Relaxed structures: Ba2SnTiO6

Shear strain was applied to Ba2SnTiO6 between [001] and [100]. The strain is the decrease of the right angle between them, in hundredths of a radian. Indices refer to the conventional cell of the ordered crystal (P4mm). On the cubic axes of the simpler crystal in which Ti and Sn aren't told apart, [001] is of the type <100> and [100] is of the type <110>. Only the atoms relaxed in the strained cells.

Ba2SnTiO6 (P4mm), relaxed in r2SCAN (VASP):
{"group": "P4mm", "cell": {"a": 5.731, "c": 4.136}, "sites": [["Ba", "2c", 0, 0.5, 0.9985], ["O", "1a", 0, 0, 0.0297], ["O", "1b", 0.5, 0.5, 0.0075], ["O", "4d", 0.2437, 0.2437, 0.5115], ["Sn", "1b", 0.5, 0.5, 0.5062], ["Ti", "1a", 0, 0, 0.4714]]}

Ba2SnTiO6 (P4mm), relaxed in PBEsol (VASP):
{"group": "P4mm", "cell": {"a": 5.703, "c": 4.117}, "sites": [["Ba", "2c", 0, 0.5, 0.9977], ["O", "1a", 0, 0, 0.0279], ["O", "1b", 0.5, 0.5, 0.0078], ["O", "4d", 0.243, 0.243, 0.5123], ["Sn", "1b", 0.5, 0.5, 0.5064], ["Ti", "1a", 0, 0, 0.471]]}

Ba2SnTiO6 (P4mm), +1.5% shear strain between [001] and [100], relaxed in r2SCAN (VASP):
{"group": "Pm", "cell": {"a": 4.136, "b": 5.731, "c": 5.731, "beta": 90.86}, "sites": [["Ba", "1a", 0.9984, 0, 0.5002], ["Ba", "1b", 0.9984, 0.5, 0.0004], ["O", "1a", 0.0297, 0, 0.999], ["O", "1b", 0.0075, 0.5, 0.5], ["O", "2c", 0.5114, 0.2436, 0.7562], ["O", "2c", 0.5117, 0.2439, 0.2437], ["Sn", "1b", 0.5062, 0.5, 0.5003], ["Ti", "1a", 0.4713, 0, 0.0002]]}

Ba2SnTiO6 (P4mm), +1.5% shear strain between [001] and [100], relaxed in PBEsol (VASP):
{"group": "Pm", "cell": {"a": 4.118, "b": 5.703, "c": 5.703, "beta": 90.86}, "sites": [["Ba", "1a", 0.9977, 0, 0.5003], ["Ba", "1b", 0.9977, 0.5, 0.0004], ["O", "1a", 0.0279, 0, 0.999], ["O", "1b", 0.0078, 0.5, 0.5001], ["O", "2c", 0.5121, 0.2428, 0.7569], ["O", "2c", 0.5126, 0.2432, 0.2429], ["Sn", "1b", 0.5064, 0.5, 0.5003], ["Ti", "1a", 0.4709, 0, 0.0002]]}

Ba2SnTiO6 (P4mm), +3% shear strain between [001] and [100], relaxed in r2SCAN (VASP):
{"group": "Pm", "cell": {"a": 4.136, "b": 5.731, "c": 5.732, "beta": 91.72}, "sites": [["Ba", "1a", 0.9985, 0, 0.5004], ["Ba", "1b", 0.9983, 0.5, 0.0008], ["O", "1a", 0.0298, 0, 0.998], ["O", "1b", 0.0075, 0.5, 0.5001], ["O", "2c", 0.5113, 0.2434, 0.7562], ["O", "2c", 0.5119, 0.244, 0.2437], ["Sn", "1b", 0.5062, 0.5, 0.5006], ["Ti", "1a", 0.4712, 0, 0.0005]]}

Ba2SnTiO6 (P4mm), +3% shear strain between [001] and [100], relaxed in PBEsol (VASP):
{"group": "Pm", "cell": {"a": 4.118, "b": 5.703, "c": 5.704, "beta": 91.72}, "sites": [["Ba", "1a", 0.9977, 0, 0.5006], ["Ba", "1b", 0.9976, 0.5, 0.0009], ["O", "1a", 0.028, 0, 0.9981], ["O", "1b", 0.0078, 0.5, 0.5001], ["O", "2c", 0.5119, 0.2426, 0.7568], ["O", "2c", 0.5128, 0.2434, 0.2428], ["Sn", "1b", 0.5064, 0.5, 0.5006], ["Ti", "1a", 0.4708, 0, 0.0004]]}

Ba2SnTiO6 (P4mm), +4.5% shear strain between [001] and [100], relaxed in r2SCAN (VASP):
{"group": "Pm", "cell": {"a": 4.137, "b": 5.731, "c": 5.732, "beta": 92.58}, "sites": [["Ba", "1a", 0.9985, 0, 0.5006], ["Ba", "1b", 0.9982, 0.5, 0.0012], ["O", "1a", 0.0299, 0, 0.997], ["O", "1b", 0.0075, 0.5, 0.5001], ["O", "2c", 0.5112, 0.2433, 0.7562], ["O", "2c", 0.512, 0.2442, 0.2436], ["Sn", "1b", 0.5062, 0.5, 0.5009], ["Ti", "1a", 0.4711, 0, 0.0007]]}

Ba2SnTiO6 (P4mm), +4.5% shear strain between [001] and [100], relaxed in PBEsol (VASP):
{"group": "Pm", "cell": {"a": 4.119, "b": 5.703, "c": 5.704, "beta": 92.58}, "sites": [["Ba", "1a", 0.9977, 0, 0.5009], ["Ba", "1b", 0.9974, 0.5, 0.0013], ["O", "1a", 0.0281, 0, 0.9971], ["O", "1b", 0.0078, 0.5, 0.5001], ["O", "2c", 0.5118, 0.2425, 0.7568], ["O", "2c", 0.5131, 0.2437, 0.2427], ["Sn", "1b", 0.5064, 0.5, 0.5009], ["Ti", "1a", 0.4707, 0, 0.0007]]}
